Relaxed structures: Pb3Sn3SeTe5

In Pb3Sn3SeTe5, one Pb atom in 6 (next to 6 Te) was replaced by Al, In or Bi. All runs used one cell of 24 atoms, in which the atoms and the lattice relaxed.

Pb3Sn3SeTe5 (P2/m), relaxed in BEEF-vdW (VASP):
{"group": "P2/m", "cell": {"a": 7.973, "b": 4.594, "c": 11.269, "beta": 90.08}, "sites": [["Pb", "1a", 0, 0, 0], ["Pb", "2m", 0.3432, 0, 0.3436], ["Se", "1h", 0.5, 0.5, 0.5], ["Sn", "1e", 0.5, 0.5, 0], ["Sn", "2n", 0.173, 0.5, 0.6631], ["Te", "1c", 0, 0, 0.5], ["Te", "2m", 0.3335, 0, 0.8335], ["Te", "2n", 0.167, 0.5, 0.1734]]}

Pb3Sn3SeTe5 (P2/m), relaxed in HSE06 (our DFT code):
{"group": "P2/m", "cell": {"a": 7.822, "b": 4.511, "c": 11.065, "beta": 90.07}, "sites": [["Pb", "1a", 0, 0, 0], ["Pb", "2m", 0.3433, 0, 0.3437], ["Se", "1h", 0.5, 0.5, 0.5], ["Sn", "1e", 0.5, 0.5, 0], ["Sn", "2n", 0.1732, 0.5, 0.6629], ["Te", "1c", 0, 0, 0.5], ["Te", "2m", 0.3335, 0, 0.8337], ["Te", "2n", 0.1667, 0.5, 0.1736]]}

Al substituting for Pb (next to 6 Te) in Pb3Sn3SeTe5 (P2/m), 1 in 6, relaxed in r2SCAN (our DFT code):
{"group": "C2/m", "cell": {"a": 15.482, "b": 8.996, "c": 13.373, "beta": 125.13}, "sites": [["Al", "2a", 0, 0, 0], ["Pb", "2b", 0, 0.5, 0], ["Pb", "4i", 0.0038, 0, 0.3449], ["Pb", "4i", 0.0085, 0.5, 0.6678], ["Se", "4h", 0, 0.2614, 0.5], ["Sn", "4e", 0.25, 0.25, 0], ["Sn", "8j", 0.2456, 0.2536, 0.6642], ["Te", "4i", 0.2315, 0, 0.1535], ["Te", "4i", 0.2428, 0.5, 0.4932], ["Te", "4i", 0.2481, 0, 0.8315], ["Te", "8j", 0.0033, 0.2324, 0.163]]}

Al substituting for Pb (next to 6 Te) in Pb3Sn3SeTe5 (P2/m), 1 in 6, relaxed in PBEsol (our DFT code):
{"group": "C2/m", "cell": {"a": 15.271, "b": 8.873, "c": 13.2, "beta": 125.12}, "sites": [["Al", "2a", 0, 0, 0], ["Pb", "2b", 0, 0.5, 0], ["Pb", "4i", 0.0045, 0, 0.3472], ["Pb", "4i", 0.01, 0.5, 0.6715], ["Se", "4h", 0, 0.261, 0.5], ["Sn", "4e", 0.25, 0.25, 0], ["Sn", "8j", 0.244, 0.2529, 0.6631], ["Te", "4i", 0.2308, 0, 0.1529], ["Te", "4i", 0.2421, 0.5, 0.4923], ["Te", "4i", 0.2479, 0, 0.8313], ["Te", "8j", 0.0037, 0.2318, 0.1631]]}

Al substituting for Pb (next to 6 Te) in Pb3Sn3SeTe5 (P2/m), 1 in 6, relaxed in BEEF-vdW (VASP):
{"group": "C2/m", "cell": {"a": 15.774, "b": 9.137, "c": 13.621, "beta": 125.26}, "sites": [["Al", "2a", 0, 0, 0], ["Pb", "2b", 0, 0.5, 0], ["Pb", "4i", 0.0037, 0, 0.3436], ["Pb", "4i", 0.0084, 0.5, 0.6672], ["Se", "4h", 0, 0.2616, 0.5], ["Sn", "4e", 0.25, 0.25, 0], ["Sn", "8j", 0.2456, 0.2537, 0.6643], ["Te", "4i", 0.2298, 0, 0.1522], ["Te", "4i", 0.2426, 0.5, 0.4927], ["Te", "4i", 0.2481, 0, 0.8314], ["Te", "8j", 0.0033, 0.231, 0.1617]]}

Al substituting for Pb (next to 6 Te) in Pb3Sn3SeTe5 (P2/m), 1 in 6, relaxed in LDA (CP2K):
{"group": "C2/m", "cell": {"a": 15.113, "b": 8.79, "c": 13.092, "beta": 125.08}, "sites": [["Al", "2a", 0, 0, 0], ["Pb", "2b", 0, 0.5, 0], ["Pb", "4i", 0.0037, 0, 0.346], ["Pb", "4i", 0.0083, 0.5, 0.669], ["Se", "4h", 0, 0.2589, 0.5], ["Sn", "4e", 0.25, 0.25, 0], ["Sn", "8j", 0.2435, 0.2523, 0.6627], ["Te", "4i", 0.2331, 0, 0.1545], ["Te", "4i", 0.2433, 0.5, 0.4934], ["Te", "4i", 0.2482, 0, 0.8315], ["Te", "8j", 0.0036, 0.2347, 0.1645]]}

In substituting for Pb (next to 6 Te) in Pb3Sn3SeTe5 (P2/m), 1 in 6, relaxed in r2SCAN (our DFT code):
{"group": "C2/m", "cell": {"a": 15.526, "b": 9.013, "c": 13.498, "beta": 124.95}, "sites": [["In", "2a", 0, 0, 0], ["Pb", "2b", 0, 0.5, 0], ["Pb", "4i", 0.0018, 0, 0.3456], ["Pb", "4i", 0.004, 0.5, 0.6631], ["Se", "4h", 0, 0.252, 0.5], ["Sn", "4e", 0.25, 0.25, 0], ["Sn", "8j", 0.2451, 0.2509, 0.6633], ["Te", "4i", 0.2445, 0, 0.1627], ["Te", "4i", 0.2478, 0.5, 0.498], ["Te", "4i", 0.2494, 0, 0.8329], ["Te", "8j", 0.0032, 0.2458, 0.171]]}

In substituting for Pb (next to 6 Te) in Pb3Sn3SeTe5 (P2/m), 1 in 6, relaxed in PBEsol (our DFT code):
{"group": "C2/m", "cell": {"a": 15.305, "b": 8.897, "c": 13.32, "beta": 124.9}, "sites": [["In", "2a", 0, 0, 0], ["Pb", "2b", 0, 0.5, 0], ["Pb", "4i", 0.0019, 0, 0.3457], ["Pb", "4i", 0.0043, 0.5, 0.6637], ["Se", "4h", 0, 0.2525, 0.5], ["Sn", "4e", 0.25, 0.25, 0], ["Sn", "8j", 0.2438, 0.2507, 0.6624], ["Te", "4i", 0.2442, 0, 0.1624], ["Te", "4i", 0.2476, 0.5, 0.4978], ["Te", "4i", 0.2494, 0, 0.8329], ["Te", "8j", 0.0035, 0.2455, 0.1713]]}

In substituting for Pb (next to 6 Te) in Pb3Sn3SeTe5 (P2/m), 1 in 6, relaxed in BEEF-vdW (VASP):
{"group": "C2/m", "cell": {"a": 15.813, "b": 9.17, "c": 13.747, "beta": 124.97}, "sites": [["In", "2a", 0, 0, 0], ["Pb", "2b", 0, 0.5, 0], ["Pb", "4i", 0.0014, 0, 0.3452], ["Pb", "4i", 0.0034, 0.5, 0.6629], ["Se", "4h", 0, 0.2504, 0.5], ["Sn", "4e", 0.25, 0.25, 0], ["Sn", "8j", 0.245, 0.2504, 0.6631], ["Te", "4i", 0.2465, 0, 0.1642], ["Te", "4i", 0.2488, 0.5, 0.4989], ["Te", "4i", 0.2496, 0, 0.8332], ["Te", "8j", 0.0031, 0.2478, 0.172]]}

In substituting for Pb (next to 6 Te) in Pb3Sn3SeTe5 (P2/m), 1 in 6, relaxed in HSE06 (our DFT code):
{"group": "C2/m", "cell": {"a": 15.542, "b": 8.965, "c": 13.486, "beta": 125.11}, "sites": [["In", "2a", 0, 0, 0], ["Pb", "2b", 0, 0.5, 0], ["Pb", "4i", 0.0015, 0, 0.3454], ["Pb", "4i", 0.0037, 0.5, 0.6643], ["Se", "4h", 0, 0.2528, 0.5], ["Sn", "4e", 0.25, 0.25, 0], ["Sn", "8j", 0.2444, 0.2517, 0.6627], ["Te", "4i", 0.2452, 0, 0.1631], ["Te", "4i", 0.248, 0.5, 0.498], ["Te", "4i", 0.2495, 0, 0.8329], ["Te", "8j", 0.0034, 0.2458, 0.1715]]}

In substituting for Pb (next to 6 Te) in Pb3Sn3SeTe5 (P2/m), 1 in 6, relaxed in LDA (CP2K):
{"group": "C2/m", "cell": {"a": 15.17, "b": 8.794, "c": 13.215, "beta": 124.93}, "sites": [["In", "2a", 0, 0, 0], ["Pb", "2b", 0, 0.5, 0], ["Pb", "4i", 0.0016, 0, 0.346], ["Pb", "4i", 0.0034, 0.5, 0.664], ["Se", "4h", 0, 0.251, 0.5], ["Sn", "4e", 0.25, 0.25, 0], ["Sn", "8j", 0.2433, 0.2506, 0.662], ["Te", "4i", 0.2463, 0, 0.164], ["Te", "4i", 0.2485, 0.5, 0.4986], ["Te", "4i", 0.2495, 0, 0.833], ["Te", "8j", 0.0035, 0.2468, 0.1721]]}

Bi substituting for Pb (next to 6 Te) in Pb3Sn3SeTe5 (P2/m), 1 in 6, relaxed in r2SCAN (our DFT code):
{"group": "C2/m", "cell": {"a": 15.657, "b": 9.064, "c": 13.523, "beta": 125.16}, "sites": [["Bi", "2a", 0, 0, 0], ["Pb", "2b", 0, 0.5, 0], ["Pb", "4i", 0.0005, 0.5, 0.346], ["Pb", "4i", 0.0007, 0, 0.3448], ["Se", "4h", 0, 0.2544, 0.5], ["Sn", "4e", 0.25, 0.25, 0], ["Sn", "8j", 0.2447, 0.2482, 0.6627], ["Te", "4i", 0.2468, 0, 0.1634], ["Te", "4i", 0.2485, 0.5, 0.4981], ["Te", "4i", 0.2493, 0, 0.8325], ["Te", "8j", 0.0029, 0.2452, 0.1705]]}

Bi substituting for Pb (next to 6 Te) in Pb3Sn3SeTe5 (P2/m), 1 in 6, relaxed in PBEsol (our DFT code):
{"group": "C2/m", "cell": {"a": 15.414, "b": 8.973, "c": 13.31, "beta": 125.0}, "sites": [["Bi", "2a", 0, 0, 0], ["Pb", "2b", 0, 0.5, 0], ["Pb", "4i", 0.0004, 0, 0.3454], ["Pb", "4i", 0.0005, 0.5, 0.3452], ["Se", "4h", 0, 0.2535, 0.5], ["Sn", "4e", 0.25, 0.25, 0], ["Sn", "8j", 0.2434, 0.2484, 0.6619], ["Te", "4i", 0.2469, 0, 0.1638], ["Te", "4i", 0.2485, 0.5, 0.4988], ["Te", "4i", 0.2493, 0, 0.8329], ["Te", "8j", 0.0032, 0.246, 0.1715]]}

Bi substituting for Pb (next to 6 Te) in Pb3Sn3SeTe5 (P2/m), 1 in 6, relaxed in BEEF-vdW (VASP):
{"group": "C2/m", "cell": {"a": 15.918, "b": 9.249, "c": 13.72, "beta": 125.16}, "sites": [["Bi", "2a", 0, 0, 0], ["Pb", "2b", 0, 0.5, 0], ["Pb", "4i", 0.0005, 0, 0.3441], ["Pb", "4i", 0.0009, 0.5, 0.3469], ["Se", "4h", 0, 0.2539, 0.5], ["Sn", "4e", 0.25, 0.25, 0], ["Sn", "8j", 0.2447, 0.2479, 0.6629], ["Te", "4i", 0.2454, 0, 0.1624], ["Te", "4i", 0.2478, 0.5, 0.4975], ["Te", "4i", 0.249, 0, 0.8323], ["Te", "8j", 0.0027, 0.2449, 0.1699]]}

Bi substituting for Pb (next to 6 Te) in Pb3Sn3SeTe5 (P2/m), 1 in 6, relaxed in HSE06 (our DFT code):
{"group": "C2/m", "cell": {"a": 15.577, "b": 9.011, "c": 13.512, "beta": 124.95}, "sites": [["Bi", "2a", 0, 0, 0], ["Pb", "2b", 0, 0.5, 0], ["Pb", "4i", 0.0004, 0, 0.3442], ["Pb", "4i", 0.0007, 0.5, 0.345], ["Se", "4h", 0, 0.2536, 0.5], ["Sn", "4e", 0.25, 0.25, 0], ["Sn", "8j", 0.2437, 0.2484, 0.6622], ["Te", "4i", 0.2454, 0, 0.1631], ["Te", "4i", 0.248, 0.5, 0.4981], ["Te", "4i", 0.2493, 0, 0.8326], ["Te", "8j", 0.0027, 0.2452, 0.1699]]}

Bi substituting for Pb (next to 6 Te) in Pb3Sn3SeTe5 (P2/m), 1 in 6, relaxed in LDA (CP2K):
{"group": "C2/m", "cell": {"a": 15.327, "b": 8.831, "c": 13.256, "beta": 125.28}, "sites": [["Bi", "2a", 0, 0, 0], ["Pb", "2b", 0, 0.5, 0], ["Pb", "4i", 0.1547, 0, 0.6534], ["Pb", "4i", 0.1562, 0.5, 0.6559], ["Se", "4h", 0, 0.2478, 0.5], ["Sn", "4e", 0.25, 0.25, 0], ["Sn", "8j", 0.0814, 0.2519, 0.3383], ["Te", "4i", 0.0835, 0.5, 0.8331], ["Te", "4i", 0.0836, 0, 0.8344], ["Te", "4i", 0.2499, 0, 0.5003], ["Te", "8j", 0.1695, 0.2486, 0.1727]]}
